Relaxed structures from a DFT study of Ba on Si's site in SiC (F-43m)

They can include metastable forms and reference structures, such as a clean host or a free molecule. Learned potentials proposed many of the starting structures, and made any amorphous part.

A periodic cell (BaC36Si35, charge +3, net moment 3 μB), relaxed in DD-RSH-CAM:
72
Lattice="0 -4.3567 8.7134 8.7134 0 4.3567 -4.3567 8.7134 0" pbc="T T T"
C -1.075 3.256 1.082
C 1.365 1.331 1.354
Si -2.171 4.354 2.197
Si 2.179 4.371 2.186
Si 0.008 6.515 2.183
Si 2.263 -0.023 2.254
Si 0.008 2.248 2.253
C -1.075 1.092 3.248
C 1.102 -1.096 3.271
C 3.317 1.101 3.311
C 1.121 3.302 3.304
C -1.078 5.437 3.274
C 3.267 5.463 3.281
C 1.106 7.63 3.281
Si 0.027 0.027 4.331
Si -2.171 2.18 4.343
Si 4.375 0 4.381
Si 2.2 2.186 4.378
Si 6.431 2.298 4.389
Si 0.005 4.349 4.361
Si 4.334 4.383 4.382
Si -2.155 6.531 4.358
Si 2.108 6.452 4.368
C 3.277 -1.094 5.445
C 1.107 1.081 5.439
C 5.475 1.088 5.448
C -1.055 3.237 5.411
C 3.278 3.272 5.461
C -3.268 5.433 5.452
C 1.053 5.405 5.475
C 5.454 5.442 5.458
C 3.018 7.341 5.737
Si 0.041 -2.072 6.416
Si 2.196 0.004 6.524
Si 0.019 2.159 6.527
Si 4.358 2.187 6.55
Si -2.104 4.349 6.467
Si -0.013 6.527 6.533
Si 6.473 0.007 6.62
Si 2.174 4.334 6.554
Si 4.382 6.454 6.624
C -3 2.995 7.383
C 1.097 -1.112 7.619
C 5.396 -1.104 7.642
C -1.046 1.041 7.612
C 3.271 1.088 7.623
C 1.084 3.251 7.631
C 5.453 3.266 7.629
C -1.104 5.434 7.623
C 3.257 5.396 7.675
Si 6.517 -2.178 8.688
Si 2.255 -2.12 8.7
Si 0.027 -0.017 8.711
Si 4.349 0.006 8.707
Si -2.101 2.097 8.736
Si 2.172 2.162 8.708
Si -0.024 4.33 8.687
Si 4.359 4.329 8.731
C 7.591 -1.047 9.739
C 5.389 -3.231 9.762
C 3.283 -1.043 9.816
C 1.092 1.081 9.805
C 5.458 1.072 9.755
C -1.082 3.256 9.81
C 3.267 3.259 9.825
Si 4.35 2.1 10.833
Si 2.065 4.32 10.781
Si 4.333 -2.156 10.892
Si 6.536 0.024 10.869
C 7.254 -2.89 11.596
C 5.404 -1.028 11.944
Ba 8.589 -4.272 12.981

A periodic cell (BaC36Si35), relaxed in DD-RSH-CAM:
72
Lattice="0 -4.3567 8.7134 8.7134 0 4.3567 -4.3567 8.7134 0" pbc="T T T"
C -1.066 3.252 1.065
C 1.257 1.218 1.242
Si 2.211 0.012 2.182
Si 0.061 2.202 2.188
Si -2.154 4.342 2.174
Si 0.01 6.53 2.17
C -1.068 1.097 3.229
C 1.115 -1.1 3.27
C 3.309 1.082 3.3
C 1.103 3.301 3.293
C -1.069 5.437 3.262
C 3.262 5.459 3.28
C 1.119 7.634 3.283
Si 0.022 0.027 4.309
Ba 8.228 0.024 4.325
Si -2.164 2.17 4.342
Si 6.453 2.306 4.324
Si 4.373 0.002 4.367
Si 2.195 2.18 4.355
Si -0.004 4.333 4.358
Si 4.335 4.386 4.368
Si 2.104 6.424 4.385
Si -2.153 6.526 4.353
C 3.283 -1.096 5.444
C 1.104 1.085 5.431
C 5.492 1.077 5.434
C -1.071 3.245 5.414
C -3.255 5.432 5.436
C 3.278 3.265 5.452
C 1.039 5.39 5.482
C 5.464 5.426 5.454
C 3.062 7.294 5.774
Si 0.038 -2.077 6.411
Si 2.193 0 6.523
Si 0.002 2.158 6.524
Si 4.372 2.179 6.534
Si -2.171 4.304 6.525
Si -0.03 6.511 6.546
Si 6.476 -0.019 6.641
Si 2.176 4.326 6.559
Si 4.407 6.429 6.638
C -3.114 3.095 7.49
C 1.11 -1.104 7.607
C 5.387 -1.118 7.649
C -1.053 1.044 7.619
C 3.275 1.091 7.611
C 1.081 3.244 7.628
C 5.461 3.259 7.62
C -1.116 5.425 7.61
C 3.267 5.375 7.688
Si 2.194 -2.187 8.731
Si 6.525 -2.183 8.703
Si 0.026 -0.018 8.692
Si 4.34 -0.002 8.715
Si -2.154 2.154 8.689
Si 2.181 2.166 8.713
Si -0.043 4.339 8.679
Si 4.37 4.318 8.744
C 5.368 -3.252 9.743
C 7.621 -1.027 9.716
C 5.446 1.067 9.746
C 3.268 -1.055 9.792
C 1.097 1.08 9.799
C 3.273 3.25 9.827
C -1.078 3.252 9.802
Si 2.085 4.369 10.766
Si 4.321 -2.162 10.88
Si 2.183 0.005 10.894
Si 6.539 0.024 10.859
Si 4.404 2.139 10.879
C 7.36 -2.914 11.609
C 5.383 -1.021 11.947

A periodic cell (BaC36Si35, charge +1, net moment 1 μB), relaxed in DD-RSH-CAM:
72
Lattice="0 -4.3567 8.7134 8.7134 0 4.3567 -4.3567 8.7134 0" pbc="T T T"
C -1.087 3.263 1.083
C 1.276 1.264 1.274
Si 2.215 0.036 2.212
Si 0.044 2.217 2.203
Si -2.176 4.352 2.185
Si 2.17 4.363 2.183
Si -0.009 6.532 2.18
C -1.079 1.097 3.233
C 1.09 -1.087 3.262
C 3.311 1.094 3.311
C 1.098 3.307 3.299
C -1.095 5.445 3.27
C 3.253 5.465 3.283
C 1.09 7.631 3.28
Si 0.004 0.029 4.32
Si -2.167 2.172 4.33
Si -0.006 4.345 4.348
Si 4.366 0.007 4.378
Si 2.188 2.185 4.36
Si 6.452 2.278 4.356
Si 4.324 4.382 4.367
Si -2.176 6.542 4.354
Si 2.083 6.452 4.37
C 3.267 -1.092 5.447
C 1.098 1.083 5.432
C 5.469 1.088 5.45
C -1.062 3.237 5.398
C 3.265 3.275 5.456
C -3.278 5.434 5.45
C 1.03 5.4 5.472
C 5.438 5.45 5.45
C 2.972 7.312 5.766
Si 0.003 -2.088 6.445
Si 4.325 -2.189 6.542
Si 2.177 -0.003 6.528
Si 0.01 2.156 6.519
Si 4.35 2.184 6.539
Si -2.109 4.354 6.457
Si 6.466 0.004 6.617
Si 2.16 4.335 6.55
Si 4.364 6.457 6.629
C -2.967 2.958 7.336
C 1.097 -1.112 7.619
C 5.384 -1.107 7.646
C -1.046 1.033 7.607
C 3.256 1.094 7.619
C 1.068 3.252 7.625
C 5.444 3.263 7.625
C -1.124 5.434 7.617
C 3.247 5.385 7.679
Si 2.206 -2.155 8.749
Si 6.508 -2.182 8.703
Si 0.021 -0.029 8.709
Si 4.333 -0.002 8.705
Si -2.098 2.095 8.725
Si 2.159 2.168 8.71
Si -0.044 4.344 8.684
Si 4.352 4.326 8.734
C 5.367 -3.257 9.748
C 7.607 -1.043 9.729
C 5.454 1.06 9.741
C 3.28 -1.038 9.804
C 1.08 1.085 9.806
C -1.1 3.262 9.803
C 3.257 3.257 9.823
Si 4.345 2.088 10.815
Si 2.072 4.362 10.803
Si 4.328 -2.157 10.89
Si 6.532 0.006 10.865
C 7.297 -2.929 11.65
C 5.389 -1.022 11.965
Ba 4.191 4.271 12.942

A periodic cell (BaC36Si35, charge +1, net moment 1 μB), relaxed in HSE06:
72
Lattice="0 -4.3567 8.7134 8.7134 0 4.3567 -4.3567 8.7134 0" pbc="T T T"
C -1.072 3.258 1.078
C 1.419 1.387 1.394
Si -2.173 4.356 2.179
Si 0.003 6.52 2.171
Si 2.28 -0.015 2.253
Si 0.018 2.269 2.255
C -1.067 1.092 3.233
C 1.098 -1.091 3.256
C 3.33 1.104 3.318
C 1.126 3.318 3.31
C -1.08 5.437 3.265
C 3.267 5.47 3.278
C 1.1 7.625 3.273
Si 0.016 0.023 4.327
Si -2.168 2.176 4.344
Si 4.385 -0.004 4.381
Si 2.203 2.19 4.377
Si 6.455 2.273 4.351
Si -0.001 4.348 4.364
Si 4.334 4.39 4.365
Si -2.164 6.521 4.355
Si 2.103 6.453 4.357
Ba 8.608 0.111 4.452
C 3.275 -1.097 5.441
C 1.106 1.083 5.433
C -1.055 3.242 5.402
C -3.265 5.431 5.443
C 5.452 5.445 5.447
C 5.473 1.087 5.451
C 3.277 3.275 5.46
C 1.045 5.4 5.472
C 2.976 7.306 5.752
Si 0.013 -2.106 6.433
Si 2.189 -0.004 6.524
Si 0.008 2.159 6.525
Si 4.36 2.185 6.543
Si -2.151 4.298 6.496
Si -0.021 6.516 6.536
Si 6.463 -0.003 6.619
Si 2.169 4.334 6.554
Si 4.372 6.442 6.615
C -3.076 3.069 7.446
C 1.102 -1.119 7.618
C 5.387 -1.112 7.648
C -1.039 1.036 7.617
C 3.267 1.086 7.616
C 1.081 3.248 7.627
C 5.454 3.265 7.623
C -1.114 5.425 7.611
C 3.254 5.391 7.677
Si 6.515 -2.183 8.706
Si 2.27 -2.114 8.697
Si 0.028 -0.019 8.702
Si 4.357 0.012 8.711
Si -2.139 2.133 8.674
Si 2.179 2.167 8.713
Si -0.028 4.343 8.685
Si 4.359 4.325 8.738
C 7.615 -1.045 9.733
C 5.455 1.068 9.746
C 5.384 -3.261 9.756
C 3.3 -1.038 9.816
C 1.096 1.079 9.802
C 3.269 3.25 9.819
C -1.087 3.257 9.798
Si 2.098 4.344 10.802
Si 4.359 -2.155 10.892
Si 2.194 0.023 10.9
Si 6.54 0.021 10.866
Si 4.4 2.143 10.866
C 7.311 -2.955 11.649
C 5.405 -1.02 11.967

A periodic cell (BaC36Si35), relaxed in DD-RSH-CAM:
72
Lattice="0 -4.3567 8.7134 8.7134 0 4.3567 -4.3567 8.7134 0" pbc="T T T"
C -1.071 3.254 1.072
C 1.309 1.269 1.287
Si 2.23 0.022 2.2
Si 0.064 2.216 2.201
Si -2.163 4.348 2.173
Si 0.001 6.526 2.167
C -1.068 1.095 3.227
C 1.105 -1.097 3.26
C 3.32 1.087 3.312
C 1.109 3.31 3.299
C -1.079 5.438 3.262
C 3.262 5.465 3.278
C 1.102 7.627 3.277
Si 0.017 0.024 4.311
Ba 8.419 0.024 4.334
Si -2.163 2.17 4.336
Si 6.453 2.288 4.339
Si 4.375 0 4.374
Si 2.196 2.183 4.358
Si -0.003 4.337 4.353
Si 4.331 4.389 4.366
Si 2.095 6.439 4.369
Si -2.164 6.525 4.352
C 3.276 -1.099 5.442
C 1.104 1.08 5.429
C 5.478 1.084 5.444
C -1.06 3.24 5.399
C -3.264 5.429 5.441
C 5.454 5.439 5.449
C 3.273 3.271 5.454
C 1.036 5.393 5.475
C 2.977 7.273 5.793
Si 0.016 -2.09 6.423
Si 2.187 -0.007 6.525
Si 0.005 2.154 6.52
Si 4.361 2.183 6.538
Si -2.152 4.298 6.504
Si -0.031 6.511 6.544
Si 6.467 -0.007 6.627
Si 2.166 4.328 6.555
Si 4.383 6.436 6.63
C -3.066 3.054 7.44
C 1.105 -1.118 7.611
C 5.382 -1.113 7.646
C -1.042 1.032 7.614
C 3.266 1.089 7.612
C 1.077 3.243 7.626
C 5.456 3.262 7.62
C -1.118 5.424 7.608
C 3.256 5.377 7.685
Si 2.216 -2.168 8.738
Si 6.512 -2.184 8.702
Si 0.027 -0.026 8.697
Si 4.342 0.002 8.711
Si -2.138 2.138 8.679
Si 2.176 2.165 8.712
Si -0.043 4.338 8.679
Si 4.361 4.318 8.741
C 5.368 -3.26 9.745
C 7.614 -1.035 9.718
C 5.452 1.063 9.737
C 3.284 -1.043 9.798
C 1.094 1.077 9.8
C 3.267 3.248 9.824
C -1.085 3.253 9.799
Si 2.084 4.357 10.786
Si 4.331 -2.159 10.885
Si 2.187 0.008 10.896
Si 6.536 0.02 10.86
Si 4.405 2.132 10.863
C 7.294 -2.906 11.603
C 5.388 -1.018 11.958

A periodic cell (BaC36Si35, charge +1, net moment 1 μB), relaxed in DD-RSH-CAM:
72
Lattice="0 -4.3567 8.7134 8.7134 0 4.3567 -4.3567 8.7134 0" pbc="T T T"
C -1.076 3.27 1.09
C 1.292 1.279 1.287
Si 2.226 0.043 2.22
Si 0.053 2.223 2.21
Si -2.165 4.36 2.191
Si 2.182 4.369 2.19
Si 0 6.536 2.182
C -1.068 1.103 3.244
C 1.099 -1.081 3.268
C 3.322 1.099 3.318
C 1.107 3.314 3.305
C -1.082 5.451 3.275
C 3.263 5.474 3.288
C 1.096 7.636 3.283
Si 0.013 0.031 4.329
Si -2.157 2.18 4.335
Si 4.376 0.013 4.384
Si 2.198 2.193 4.365
Si 6.463 2.28 4.368
Si 0.008 4.353 4.354
Si 4.334 4.388 4.371
Si -2.164 6.545 4.358
Si 2.089 6.461 4.373
C 1.109 1.088 5.438
C -1.047 3.244 5.402
C 3.276 -1.087 5.451
C 5.474 1.095 5.458
C 3.274 3.282 5.462
C -3.269 5.44 5.453
C 1.041 5.407 5.481
C 5.447 5.459 5.453
C 2.973 7.323 5.77
Si 4.335 -2.182 6.55
Si 0.013 -2.087 6.453
Si 2.189 0.002 6.535
Si 0.021 2.163 6.525
Si 4.36 2.192 6.546
Si -2.099 4.358 6.457
Si 6.472 0.015 6.625
Si 2.168 4.341 6.558
Si 4.372 6.463 6.635
C -2.954 2.961 7.33
C 1.105 -1.106 7.624
C -1.035 1.037 7.61
C 3.268 1.098 7.624
C 1.08 3.256 7.632
C 5.454 3.272 7.63
C -1.116 5.438 7.622
C 5.394 -1.101 7.654
C 3.253 5.397 7.685
Si 6.513 -2.175 8.713
Si 0.031 -0.023 8.714
Si 4.344 0.004 8.712
Si -2.087 2.101 8.727
Si 2.172 2.174 8.715
Si -0.033 4.35 8.689
Si 4.36 4.333 8.739
Si 2.216 -2.146 8.753
C 7.616 -1.041 9.74
C 5.467 1.065 9.744
C 5.376 -3.253 9.759
C 3.29 -1.033 9.809
C 1.092 1.09 9.81
C -1.091 3.269 9.807
C 3.267 3.262 9.829
Si 4.358 2.094 10.819
Si 2.084 4.364 10.81
Si 4.338 -2.15 10.896
Si 6.54 0.01 10.871
C 7.31 -2.937 11.667
C 5.402 -1.02 11.972
Ba 4.251 4.27 12.967
